Relaxed structures: In3GaSe4

In In3GaSe4, one In atom in 12 (site 2 of 3) was replaced by Zn, Cd or Sn. All runs used one cell of 32 atoms, in which the atoms and the lattice relaxed.

In3GaSe4 (R3m), relaxed in r2SCAN+D3(BJ) (our DFT code):
{"group": "R3m", "cell": {"a": 3.953, "c": 50.135}, "sites": [["Ga", "3a", 0, 0, 0.4996], ["In", "3a", 0, 0, 0.4474], ["In", "3a", 0, 0, 0.9438], ["In", "3a", 0, 0, 0.9993], ["Se", "3a", 0, 0, 0.0882], ["Se", "3a", 0, 0, 0.1876], ["Se", "3a", 0, 0, 0.5845], ["Se", "3a", 0, 0, 0.6919]]}

In3GaSe4 (R3m), relaxed in vdW-DF3-opt1 (Quantum ESPRESSO):
{"group": "R3m", "cell": {"a": 3.959, "c": 49.301}, "sites": [["Ga", "3a", 0, 0, 0.5], ["In", "3a", 0, 0, 0.4469], ["In", "3a", 0, 0, 0.9434], ["In", "3a", 0, 0, 0.9998], ["Se", "3a", 0, 0, 0.0871], ["Se", "3a", 0, 0, 0.1886], ["Se", "3a", 0, 0, 0.5834], ["Se", "3a", 0, 0, 0.6931]]}

In3GaSe4 (R3m), relaxed in r2SCAN+rVV10 (our DFT code):
{"group": "R3m", "cell": {"a": 3.95, "c": 50.043}, "sites": [["Ga", "3a", 0, 0, 0.4996], ["In", "3a", 0, 0, 0.4473], ["In", "3a", 0, 0, 0.9438], ["In", "3a", 0, 0, 0.9994], ["Se", "3a", 0, 0, 0.088], ["Se", "3a", 0, 0, 0.1878], ["Se", "3a", 0, 0, 0.5843], ["Se", "3a", 0, 0, 0.6921]]}

In3GaSe4 (R3m), relaxed in HSE06+D3(BJ) (our DFT code):
{"group": "R3m", "cell": {"a": 3.914, "c": 48.753}, "sites": [["Ga", "3a", 0, 0, 0.4999], ["In", "3a", 0, 0, 0.0001], ["In", "3a", 0, 0, 0.0567], ["In", "3a", 0, 0, 0.5532], ["Se", "3a", 0, 0, 0.3067], ["Se", "3a", 0, 0, 0.4167], ["Se", "3a", 0, 0, 0.8111], ["Se", "3a", 0, 0, 0.9132]]}

Zn substituting for In (site 2 of 3) in In3GaSe4 (R3m), 1 in 12, relaxed in r2SCAN+D3(BJ) (our DFT code):
{"group": "R3m", "cell": {"a": 7.916, "c": 48.956}, "sites": [["Ga", "3a", 0, 0, 0.5], ["Ga", "9b", 0.1668, 0.3336, 0.8333], ["In", "3a", 0, 0, 0.4465], ["In", "3a", 0, 0, 0.9487], ["In", "9b", 0, 0.5, 0.4464], ["In", "9b", 0.001, 0.5005, 0.9431], ["In", "9b", 0.0013, 0.5006, 0.9999], ["Se", "3a", 0, 0, 0.0869], ["Se", "3a", 0, 0, 0.1884], ["Se", "3a", 0, 0, 0.5835], ["Se", "3a", 0, 0, 0.6924], ["Se", "9b", 0.0003, 0.5002, 0.0868], ["Se", "9b", 0.0088, 0.5044, 0.5848], ["Se", "9b", 0.0106, 0.5053, 0.6908], ["Se", "9b", 0.1667, 0.3335, 0.5216], ["Zn", "3a", 0, 0, 0.0026]]}

Zn substituting for In (site 2 of 3) in In3GaSe4 (R3m), 1 in 12, relaxed in rVV10 (our DFT code):
{"group": "R3m", "cell": {"a": 8.1, "c": 48.829}, "sites": [["Ga", "3a", 0, 0, 0.4995], ["Ga", "9b", 0.0003, 0.5002, 0.4994], ["In", "3a", 0, 0, 0.0514], ["In", "3a", 0, 0, 0.5542], ["In", "9b", 0.1668, 0.3335, 0.8875], ["In", "9b", 0.1676, 0.3351, 0.333], ["In", "9b", 0.1676, 0.3353, 0.391], ["Se", "3a", 0, 0, 0.3067], ["Se", "3a", 0, 0, 0.4175], ["Se", "3a", 0, 0, 0.8103], ["Se", "3a", 0, 0, 0.9142], ["Se", "9b", 0.0001, 0.5001, 0.8106], ["Se", "9b", 0.1668, 0.3336, 0.2476], ["Se", "9b", 0.1713, 0.3427, 0.7497], ["Se", "9b", 0.1718, 0.3435, 0.6413], ["Zn", "3a", 0, 0, 0.9965]]}

Zn substituting for In (site 2 of 3) in In3GaSe4 (R3m), 1 in 12, relaxed in r2SCAN+rVV10 (our DFT code):
{"group": "R3m", "cell": {"a": 7.912, "c": 48.882}, "sites": [["Ga", "3a", 0, 0, 0.5], ["Ga", "9b", 0.0002, 0.5001, 0.5], ["In", "3a", 0, 0, 0.0513], ["In", "3a", 0, 0, 0.5536], ["In", "9b", 0.1667, 0.3334, 0.887], ["In", "9b", 0.1672, 0.3344, 0.3902], ["In", "9b", 0.1673, 0.3347, 0.3334], ["Se", "3a", 0, 0, 0.3074], ["Se", "3a", 0, 0, 0.4166], ["Se", "3a", 0, 0, 0.8114], ["Se", "3a", 0, 0, 0.9133], ["Se", "9b", 0.0001, 0.5001, 0.8116], ["Se", "9b", 0.1668, 0.3337, 0.2467], ["Se", "9b", 0.1711, 0.3422, 0.7487], ["Se", "9b", 0.172, 0.3439, 0.6423], ["Zn", "3a", 0, 0, 0.9974]]}

Zn substituting for In (site 2 of 3) in In3GaSe4 (R3m), 1 in 12, relaxed in HSE06+D3(BJ) (our DFT code):
{"group": "R3m", "cell": {"a": 7.839, "c": 47.742}, "sites": [["Ga", "3a", 0, 0, 0.4996], ["Ga", "9b", 0.0003, 0.5002, 0.4996], ["In", "3a", 0, 0, 0.052], ["In", "3a", 0, 0, 0.5541], ["In", "9b", 0.1667, 0.3334, 0.8875], ["In", "9b", 0.1673, 0.3345, 0.3906], ["In", "9b", 0.1676, 0.3352, 0.3329], ["Se", "3a", 0, 0, 0.3065], ["Se", "3a", 0, 0, 0.4175], ["Se", "3a", 0, 0, 0.8104], ["Se", "3a", 0, 0, 0.9143], ["Se", "9b", 0.0001, 0.5001, 0.8107], ["Se", "9b", 0.1668, 0.3337, 0.2477], ["Se", "9b", 0.1709, 0.3418, 0.7498], ["Se", "9b", 0.1714, 0.3427, 0.6411], ["Zn", "3a", 0, 0, 0.9968]]}

Cd substituting for In (site 2 of 3) in In3GaSe4 (R3m), 1 in 12, relaxed in r2SCAN+D3(BJ) (our DFT code):
{"group": "R3m", "cell": {"a": 7.949, "c": 49.076}, "sites": [["Cd", "3a", 0, 0, 0], ["Ga", "3a", 0, 0, 0.4999], ["Ga", "9b", 0.0001, 0.5, 0.5], ["In", "3a", 0, 0, 0.4465], ["In", "3a", 0, 0, 0.9443], ["In", "9b", 0.0002, 0.5001, 0.4466], ["In", "9b", 0.0031, 0.5015, 0.9436], ["In", "9b", 0.0061, 0.5031, 0.0004], ["Se", "3a", 0, 0, 0.0873], ["Se", "3a", 0, 0, 0.1881], ["Se", "3a", 0, 0, 0.5846], ["Se", "3a", 0, 0, 0.6916], ["Se", "9b", 0.0001, 0.5001, 0.1881], ["Se", "9b", 0.0004, 0.5002, 0.5837], ["Se", "9b", 0.1667, 0.3334, 0.4206], ["Se", "9b", 0.1672, 0.3344, 0.026]]}

Cd substituting for In (site 2 of 3) in In3GaSe4 (R3m), 1 in 12, relaxed in rVV10 (our DFT code):
{"group": "R3m", "cell": {"a": 8.134, "c": 48.948}, "sites": [["Cd", "3a", 0, 0, 0.9989], ["Ga", "3a", 0, 0, 0.4995], ["Ga", "9b", 0, 0.5, 0.4994], ["In", "3a", 0, 0, 0.0557], ["In", "3a", 0, 0, 0.5542], ["In", "9b", 0.1668, 0.3337, 0.8874], ["In", "9b", 0.1683, 0.3366, 0.3906], ["In", "9b", 0.1696, 0.3391, 0.3325], ["Se", "3a", 0, 0, 0.3074], ["Se", "3a", 0, 0, 0.4166], ["Se", "3a", 0, 0, 0.8107], ["Se", "3a", 0, 0, 0.9137], ["Se", "9b", 0.0001, 0.5, 0.9139], ["Se", "9b", 0.0018, 0.5009, 0.3062], ["Se", "9b", 0.1667, 0.3335, 0.144], ["Se", "9b", 0.1674, 0.3347, 0.7507]]}

Cd substituting for In (site 2 of 3) in In3GaSe4 (R3m), 1 in 12, relaxed in vdW-DF3-opt1 (Quantum ESPRESSO):
{"group": "R3m", "cell": {"a": 7.959, "c": 48.33}, "sites": [["Cd", "3a", 0, 0, 0.0008], ["Ga", "3a", 0, 0, 0.5004], ["Ga", "9b", 0, 0.5, 0.5005], ["In", "3a", 0, 0, 0.446], ["In", "3a", 0, 0, 0.9444], ["In", "9b", 0.0004, 0.5002, 0.4462], ["In", "9b", 0.0035, 0.5017, 0.943], ["In", "9b", 0.0061, 0.503, 0.0007], ["Se", "3a", 0, 0, 0.0864], ["Se", "3a", 0, 0, 0.1891], ["Se", "3a", 0, 0, 0.5835], ["Se", "3a", 0, 0, 0.6925], ["Se", "9b", 0.0003, 0.5001, 0.1891], ["Se", "9b", 0.0016, 0.5008, 0.5826], ["Se", "9b", 0.1667, 0.3334, 0.4195], ["Se", "9b", 0.1672, 0.3345, 0.0271]]}

Cd substituting for In (site 2 of 3) in In3GaSe4 (R3m), 1 in 12, relaxed in r2SCAN+rVV10 (our DFT code):
{"group": "R3m", "cell": {"a": 7.943, "c": 49.008}, "sites": [["Cd", "3a", 0, 0, 0], ["Ga", "3a", 0, 0, 0.4999], ["Ga", "9b", 0.0001, 0.5, 0.5], ["In", "3a", 0, 0, 0.4464], ["In", "3a", 0, 0, 0.9443], ["In", "9b", 0.0002, 0.5001, 0.4465], ["In", "9b", 0.0032, 0.5016, 0.9436], ["In", "9b", 0.0062, 0.5031, 0.0005], ["Se", "3a", 0, 0, 0.0872], ["Se", "3a", 0, 0, 0.1882], ["Se", "3a", 0, 0, 0.5845], ["Se", "3a", 0, 0, 0.6917], ["Se", "9b", 0.0002, 0.5001, 0.1882], ["Se", "9b", 0.0005, 0.5003, 0.5835], ["Se", "9b", 0.1667, 0.3335, 0.4204], ["Se", "9b", 0.1671, 0.3343, 0.0262]]}

Cd substituting for In (site 2 of 3) in In3GaSe4 (R3m), 1 in 12, relaxed in HSE06+D3(BJ) (our DFT code):
{"group": "R3m", "cell": {"a": 7.868, "c": 47.876}, "sites": [["Cd", "3a", 0, 0, 0.9994], ["Ga", "3a", 0, 0, 0.4996], ["Ga", "9b", 0.1667, 0.3334, 0.8329], ["In", "3a", 0, 0, 0.0563], ["In", "3a", 0, 0, 0.5541], ["In", "9b", 0.1668, 0.3336, 0.8873], ["In", "9b", 0.1681, 0.3361, 0.3901], ["In", "9b", 0.1697, 0.3393, 0.3324], ["Se", "3a", 0, 0, 0.3072], ["Se", "3a", 0, 0, 0.4165], ["Se", "3a", 0, 0, 0.8108], ["Se", "3a", 0, 0, 0.9139], ["Se", "9b", 0.0001, 0.5001, 0.914], ["Se", "9b", 0.0011, 0.5005, 0.306], ["Se", "9b", 0.1667, 0.3334, 0.7508], ["Se", "9b", 0.1668, 0.3335, 0.1442]]}

Sn substituting for In (site 2 of 3) in In3GaSe4 (R3m), 1 in 12, spin-polarized, relaxed in r2SCAN+D3(BJ) (our DFT code):
{"group": "R3m", "cell": {"a": 7.929, "c": 50.219}, "sites": [["Ga", "3a", 0, 0, 0.4996], ["Ga", "9b", 0, 0.5, 0.4996], ["In", "3a", 0, 0, 0.4474], ["In", "3a", 0, 0, 0.9423], ["In", "9b", 0.0002, 0.5001, 0.9989], ["In", "9b", 0.0004, 0.5002, 0.4475], ["In", "9b", 0.0028, 0.5014, 0.9433], ["Se", "3a", 0, 0, 0.0884], ["Se", "3a", 0, 0, 0.1873], ["Se", "3a", 0, 0, 0.585], ["Se", "3a", 0, 0, 0.6914], ["Se", "9b", 0.1667, 0.3335, 0.5207], ["Se", "9b", 0.1668, 0.3337, 0.4217], ["Se", "9b", 0.169, 0.338, 0.9169], ["Se", "9b", 0.173, 0.3459, 0.0265], ["Sn", "3a", 0, 0, 0.0021]]}

Sn substituting for In (site 2 of 3) in In3GaSe4 (R3m), 1 in 12, spin-polarized, relaxed in rVV10 (our DFT code):
{"group": "R3m", "cell": {"a": 8.121, "c": 49.815}, "sites": [["Ga", "3a", 0, 0, 0.4996], ["Ga", "9b", 0.1668, 0.3336, 0.8331], ["In", "3a", 0, 0, 0.0587], ["In", "3a", 0, 0, 0.5533], ["In", "9b", 0.0014, 0.5007, 0.0003], ["In", "9b", 0.1669, 0.3338, 0.8866], ["In", "9b", 0.1673, 0.3347, 0.3906], ["Se", "3a", 0, 0, 0.3067], ["Se", "3a", 0, 0, 0.4165], ["Se", "3a", 0, 0, 0.8114], ["Se", "3a", 0, 0, 0.913], ["Se", "9b", 0.0001, 0.5001, 0.9131], ["Se", "9b", 0.0006, 0.5003, 0.8112], ["Se", "9b", 0.0052, 0.5026, 0.4176], ["Se", "9b", 0.0102, 0.5051, 0.3056], ["Sn", "3a", 0, 0, 0.9976]]}

Sn substituting for In (site 2 of 3) in In3GaSe4 (R3m), 1 in 12, spin-polarized, relaxed in r2SCAN+rVV10 (our DFT code):
{"group": "R3m", "cell": {"a": 7.922, "c": 50.144}, "sites": [["Ga", "3a", 0, 0, 0.5004], ["Ga", "9b", 0.1667, 0.3334, 0.8337], ["In", "3a", 0, 0, 0.0576], ["In", "3a", 0, 0, 0.5526], ["In", "9b", 0.1667, 0.3334, 0.3344], ["In", "9b", 0.1669, 0.3337, 0.8859], ["In", "9b", 0.1681, 0.3361, 0.39], ["Se", "3a", 0, 0, 0.3084], ["Se", "3a", 0, 0, 0.4152], ["Se", "3a", 0, 0, 0.8125], ["Se", "3a", 0, 0, 0.9118], ["Se", "9b", 0.0001, 0.5001, 0.8124], ["Se", "9b", 0.0003, 0.5002, 0.9119], ["Se", "9b", 0.0044, 0.5022, 0.4166], ["Se", "9b", 0.0127, 0.5063, 0.3066], ["Sn", "3a", 0, 0, 0.9978]]}
